Computed properties of ScW2Si2 (P4/mbm)

ScW2Si2 was built from ScNb2Si2 (P4/mbm) by replacing Nb by W.

Structure relaxed by r2SCAN in a DFT program. Relaxed separately: the hybrid HSE06, PBEsol and the machine-learned potential PET-MAD-S 1.6.

Computing times, on virtual CPUs of a shared AMD EPYC server
Method | k-points | One run
r2SCAN | 5×5×10 | 47 s on 1 CPU
PBEsol | 5×5×10 | 24 s on 1 CPU
r2SCAN+SOC | 5×5×10 | 90 s on 1 CPU
HSE06 | 5×5×10 | 46 s on 6 CPUs
PET-MAD-S 1.6 | n/a | under 1 s on 1 CPU
One run is the wall time to compute the 10-atom cell from scratch, at fixed geometry with those k-points, plus any analysis of its bands, orbitals and charges, which differs between methods.

A machine-learned potential finds that this structure, once disturbed, distorts and gains at least 6 meV per atom. HSE06 tends to make a metal's bands too wide and its moments too large, so a GGA is often nearer to measurement. The density of states is a broadened average over interpolated bands, and can be 20% or more from the value at the Fermi level itself.

Formation energy (eV/atom): r2SCAN gives −0.277, HSE06 gives −0.282, PBEsol gives −0.340, PET-MAD-S 1.6 gives −0.285
Volume per atom (Å³): r2SCAN gives 15.27, HSE06 gives 15.18, PBEsol gives 15.11, PET-MAD-S 1.6 gives 15.10
Bulk modulus (GPa): PBEsol gives 194, PET-MAD-S 1.6 gives 197
Density of states at E_F (states/eV per atom): r2SCAN gives 0.55, HSE06 gives 0.45, PBEsol gives 0.56
Shear modulus (GPa): PBEsol gives 97, PET-MAD-S 1.6 gives 107
Debye temperature from elasticity (K): PBEsol gives 412, PET-MAD-S 1.6 gives 431
Highest phonon at Γ (cm⁻¹): PBEsol gives 453, PET-MAD-S 1.6 gives 507

It has no band gap in r2SCAN, and the states at the Fermi level are mainly W d and Sc d. It has none in HSE06 either.

At 0 K, PBEsol finds no imaginary vibration at the zone centre, though PET-MAD-S 1.6 finds a vibration that is very soft or unstable.

{"space_group": "P4/mbm (No. 127)", "abc_angstrom": [6.824, 6.824, 3.28], "angles": [90, 90, 90], "sites": [["Si", "4g", 0.1311, 0.3689, 0], ["Sc", "2a", 0, 0, 0], ["W", "4h", 0.3422, 0.1578, 0.5]]}